Computed properties of FeCoPtNi (P4/mmm)

The starting structure is that of FePt2Ni (P4/mmm), with 1/2 of the Pt replaced by Co in one ordered arrangement.

How was it computed?
The DFT code relaxed the cell in PBE, with the DFT code's soft PAW datasets, plane waves to 420 eV, Gaussian smearing of 0.1 eV. A copy was also relaxed with the machine-learned potential PET-OMat-S.

Computing times, on virtual CPUs of a shared Intel Xeon (Granite Rapids) server
Method | k-points | Work | Runs | Total CPU time
PBE | 9×9×3 or 11×11×6 | 4 cells of 8 to 16 atoms, relaxed | 32 | 1.9 h
PET-OMat-S | n/a | 4 cells of 8 to 16 atoms, relaxed, some with phonons and elastic constants | 156 | 0.9 min
This crystal was computed as one of a series. A total includes any relaxation, mostly from another method's geometry, and further runs for band edges, spin states, other properties or references, whose cells and meshes can differ.

The density of states is a broadened average over interpolated bands, and can be 20% or more from the value at the Fermi level itself. The spins were started parallel, and another order may lie lower.

Where are the atoms?
The crystal is tetragonal (P4/mmm). Its primitive cell in POSCAR format:
FeCoPtNi
1.0
3.768 0 0
0 3.768 0
0 0 7.0201
Fe Co Ni Pt
2 2 2 2
Direct
0 0 0.7258
0 0 0.2742
0.5 0 0.5
0 0.5 0.5
0.5 0.5 0.7351
0.5 0.5 0.2649
0.5 0 0
0 0.5 0

What is known of its stability?
At 0 K, PET-OMat-S finds no imaginary vibration in a supercell of 32 atoms.

What does the calculation predict?
Property | PBE | PET-OMat-S
Formation energy (eV/atom) | −0.109 | −0.112
Spin moment per atom (μB) | 1.35 | n/a
Volume per atom (Å³) | 12.46 | 12.39
Bulk modulus (GPa) | n/a | 188
Density of states within 0.4 eV of E_F (states/eV per atom) | 0.82 | n/a

It has no band gap in PBE.

What has been measured?
A sample of this composition has been made, with a cell that fits Fm-3m (Kitagawa, 2022).